Relaxed structures: CoNiCu

A uniaxial stress strained CoNiCu along [1-100]. Positive strain is tensile. The atoms and the rest of the lattice relaxed, so that the only stress is the imposed one.

CoNiCu (P3m1), -1% uniaxial strain along [1-100], spin-polarized, relaxed in PBE (VASP):
{"group": "Cm", "cell": {"a": 4.293, "b": 2.515, "c": 6.217, "beta": 90.44}, "sites": [["Co", "2a", 0.4998, 0.5, 0.0068], ["Cu", "2a", 0.3334, 0, 0.6661], ["Ni", "2a", 0.1668, 0.5, 0.3271]]}

CoNiCu (P3m1), -2% uniaxial strain along [1-100], spin-polarized, relaxed in PBE (VASP):
{"group": "Cm", "cell": {"a": 4.25, "b": 2.528, "c": 6.227, "beta": 90.91}, "sites": [["Co", "2a", 0.4996, 0.5, 0.0068], ["Cu", "2a", 0.3334, 0, 0.6661], ["Ni", "2a", 0.167, 0.5, 0.3271]]}

CoNiCu (P3m1), -3% uniaxial strain along [1-100], spin-polarized, relaxed in PBE (VASP):
{"group": "Cm", "cell": {"a": 4.207, "b": 2.542, "c": 6.235, "beta": 91.42}, "sites": [["Co", "2a", 0.4993, 0.5, 0.0068], ["Cu", "2a", 0.3334, 0, 0.666], ["Ni", "2a", 0.1673, 0.5, 0.3271]]}

CoNiCu (P3m1), -3% uniaxial strain along [1-100], other dimensions held, spin-polarized, relaxed in PBE (VASP):
{"group": "Cm", "cell": {"a": 4.206, "b": 2.504, "c": 6.207, "beta": 90.0}, "sites": [["Co", "2a", 0.0009, 0, 0.9935], ["Cu", "2a", 0.3336, 0, 0.3339], ["Ni", "2a", 0.1656, 0.5, 0.6725]]}
